HgAsP (Pbcm)

HgAsP was modelled from HgP2 (P63/mmc) by making a 2 + 2 superlattice of P and As (11-20) planes.

How was it computed?
GPAW relaxed the cell in PBEsol, with GPAW's PBE PAW data sets, plane waves to 500 eV, Gaussian smearing of 0.1 eV. A copy was also relaxed with the machine-learned potential PET-MAD-S 1.6.

Computing times, on virtual CPUs of a shared AMD EPYC server
Method | k-points | One run
PBEsol (GPAW) | 4×4×2 | 5.2 min on 8 CPUs
r2SCAN (GPAW) | 4×4×2 | 35 min on 8 CPUs
mBEEF (VASP) | 4×4×2 | not given
HSE03 (VASP) | 2×2×1 | not given
HSE06 (VASP) | 6×6×4 | not given
PET-MAD-S 1.6 | n/a | under 1 s on 1 CPU
One run is the wall time to compute the 24-atom cell from scratch, at fixed geometry with those k-points, plus any analysis of its bands, orbitals and charges, which differs between methods. HSE06 (VASP) takes its exact exchange from every second k-point along each axis.

The formation energy's elemental references include orthorhombic P. A review of the runs doubts the formation energy from PBEsol (GPAW), r2SCAN (GPAW) and mBEEF (VASP), as the k-mesh, or the interpolation on it, may be too coarse.

Where are the atoms?
The crystal is orthorhombic, Pbcm (No. 57), with a = 6.886 Å, b = 5.880 Å, c = 13.071 Å. Its sites are As 8e (0.632, 0.078, 0.0563); P 8e (0.117, 0.088, 0.0450); Hg 4d (0.362, 0.229, 1/4), 4d (0.114, 0.758, 1/4).

What does the calculation predict?
Method | Formation energy (eV/atom) | Volume per atom (Å³) | Bulk modulus (GPa)
PBEsol | 0.052 | 22.05 | n/a
PET-MAD-S 1.6 | 0.036 | 24.57 | 23

It has no band gap in PBEsol. It has none in HSE06 either.

What is known of its stability?
At 0 K, PET-MAD-S 1.6 finds no imaginary vibration at the zone centre. In PBEsol it is unstable against its elements.